Crystal record: TmAg2B2C (I4/mmm)

This crystal was built from TmNi2B2C (I4/mmm) by replacing Ni by Ag.

VASP relaxed the cell in PBE, with PBE PAW potentials (B, C, Ag, Tm), a 520 eV cutoff, Gaussian smearing of 0.1 eV. That geometry also served for LAK (VASP). A copy was also relaxed with the machine-learned potential SevenNet-l3i5.

Computing times, on virtual CPUs of a shared server
Method | k-points | One run
PBE (VASP) | 11×11×11 | 2.5 min on 12 CPUs
LAK (VASP) | 11×11×11 | 17 min on 12 CPUs
SevenNet-l3i5 | n/a | under 1 s on 1 CPU
One run is the wall time to compute the 6-atom cell from scratch, at fixed geometry with those k-points, plus any analysis of its bands, orbitals and charges, which differs between methods.

The formation energy's elemental references include diamond-cubic C. PBE: Without U the 4f levels lie too near the Fermi level. LAK: Without U the 4f levels lie too near the Fermi level. The spins were started parallel, and another order may lie lower.

Property | Method and value
Formation energy (eV/atom) | PBE gives −0.030, SevenNet-l3i5 gives −0.044
Spin moment per atom (μB) | PBE gives 0.23, LAK gives 0.25
Volume per atom (Å³) | PBE gives 14.03, SevenNet-l3i5 gives 13.78
Bulk modulus (GPa) | SevenNet-l3i5 gives 150

It has no band gap in PBE, and the states at the Fermi level are mainly Tm f.

At 0 K, SevenNet-l3i5 finds it unstable, with imaginary vibration at the zone centre (down to 34i cm⁻¹).

The crystal is tetragonal (I4/mmm). Its primitive cell in JSON:
{"lattice_angstrom": [[0.0, 0.0, -3.8098], [0.0, -3.8098, 0.0], [-5.8013, 1.9049, -1.9049]], "species": ["B", "B", "C", "Ag", "Ag", "Tm"], "fractional": [[0.3758, 0.6242, 0.2484], [0.6242, 0.3758, 0.7516], [0.5, 0.5, 0.0], [0.75, 0.75, 0.5], [0.25, 0.25, 0.5], [0.0, 0.0, 0.0]]}